Computed properties of InAl3PSb3 (Pmm2)

The starting structure is that of AlSb (F-43m), with 1/4 of the Sb replaced by P and 1/4 of the Al replaced by In in one ordered arrangement.

Method
Structure relaxed by PBEsol in the program VASP. Also run on that structure: the hybrid HSE06 (VASP). Relaxed separately: the machine-learned potential MACE-MPA-0.

Computing times, on virtual CPUs of a shared Intel Xeon server
Method | k-points | One run
PBEsol (VASP) | 8×8×3 | 2.7 min on 1 CPU
r2SCAN (VASP) | 8×8×3 | 3.3 min on 2 CPUs
HSE06 (VASP) | 5×5×2 | 5 min on 16 CPUs
DSH (VASP) | 5×5×2 | 3.2 min on 16 CPUs
MACE-MPA-0 | n/a | under 1 s on 1 CPU
One run is the wall time to compute the 8-atom cell from scratch, at fixed geometry with those k-points, plus any analysis of its bands, orbitals and charges, which differs between methods. One run of DSH (VASP) leaves out the run for its permittivity.

Spin-orbit coupling is left out of the properties listed below, though the crystal holds Sb. The formation energy's elemental references include orthorhombic P.

Properties
Band gap (eV): PBEsol gives 0.45, HSE06 gives 1.10
Formation energy (eV/atom): PBEsol gives −0.152, MACE-MPA-0 gives −0.206
Volume per atom (Å³): PBEsol gives 28.00, MACE-MPA-0 gives 28.50
Bulk modulus (GPa): PBEsol gives 57, MACE-MPA-0 gives 56

In PBEsol the gap is direct; the valence edge is mainly Sb p.

Stability
At 0 K, PBEsol finds no imaginary vibration at the zone centre.

Structure
The crystal is orthorhombic (Pmm2). Its primitive cell in JSON:
{"lattice_angstrom": [[4.2963, 0.0, 0.0], [0.0, 4.2966, 0.0], [0.0, 0.0, 12.1359]], "species": ["Al", "Al", "Al", "P", "In", "Sb", "Sb", "Sb"], "fractional": [[0.0, 0.0, 0.9856], [0.0, 0.0, 0.5281], [0.5, 0.5, 0.7288], [0.5, 0.0, 0.6285], [0.5, 0.5, 0.2575], [0.5, 0.0, 0.1132], [0.0, 0.5, 0.4012], [0.0, 0.5, 0.8571]]}